Relaxed structures: LaAlNb2O8

In LaAlNb2O8, a fraction x of the Nb atoms was replaced by Ta. Every composition used one cell of 12 atoms with 2 of these sites, and the atoms and the lattice relaxed.

LaAlNb2O8 (Cm), relaxed in vdW-DF-C09 (SIESTA):
{"group": "Cm", "cell": {"a": 13.078, "b": 3.828, "c": 7.303, "beta": 110.59}, "sites": [["Al", "2a", 0.1906, 0, 0.794], ["La", "2a", 0.3256, 0.5, 0.2022], ["Nb", "2a", 0.1211, 0, 0.2591], ["Nb", "2a", 0.4006, 0.5, 0.7847], ["O", "2a", 0.0465, 0, 0.8045], ["O", "2a", 0.1379, 0.5, 0.2304], ["O", "2a", 0.1382, 0, 0.5183], ["O", "2a", 0.2315, 0, 0.1132], ["O", "2a", 0.2352, 0.5, 0.8356], ["O", "2a", 0.3382, 0.5, 0.5206], ["O", "2a", 0.361, 0, 0.8263], ["O", "2a", 0.4736, 0.5, 0.1111]]}

LaAlTa2O8 (Cm), unstable to distortion according to a learned potential, relaxed in PBE (VASP):
{"group": "Cm", "cell": {"a": 12.841, "b": 3.904, "c": 7.594, "beta": 110.37}, "sites": [["Al", "2a", 0.1885, 0, 0.766], ["La", "2a", 0.3237, 0.5, 0.2069], ["O", "2a", 0.0557, 0, 0.816], ["O", "2a", 0.1289, 0, 0.5117], ["O", "2a", 0.1306, 0.5, 0.2446], ["O", "2a", 0.2372, 0, 0.1584], ["O", "2a", 0.2374, 0.5, 0.8294], ["O", "2a", 0.354, 0.5, 0.5243], ["O", "2a", 0.3577, 0, 0.8037], ["O", "2a", 0.468, 0.5, 0.0971], ["Ta", "2a", 0.1164, 0, 0.2613], ["Ta", "2a", 0.4019, 0.5, 0.7805]]}

LaAlTa2O8 (Cm), unstable to distortion according to a learned potential, relaxed in vdW-DF-C09 (SIESTA):
{"group": "Cm", "cell": {"a": 12.806, "b": 3.839, "c": 7.491, "beta": 112.77}, "sites": [["Al", "2a", 0.1878, 0, 0.778], ["La", "2a", 0.337, 0.5, 0.2199], ["O", "2a", 0.0495, 0, 0.8087], ["O", "2a", 0.1263, 0, 0.5086], ["O", "2a", 0.134, 0.5, 0.2254], ["O", "2a", 0.2362, 0.5, 0.8374], ["O", "2a", 0.2431, 0, 0.1461], ["O", "2a", 0.3329, 0.5, 0.5203], ["O", "2a", 0.3566, 0, 0.8129], ["O", "2a", 0.4732, 0.5, 0.0967], ["Ta", "2a", 0.1255, 0, 0.2612], ["Ta", "2a", 0.398, 0.5, 0.7849]]}
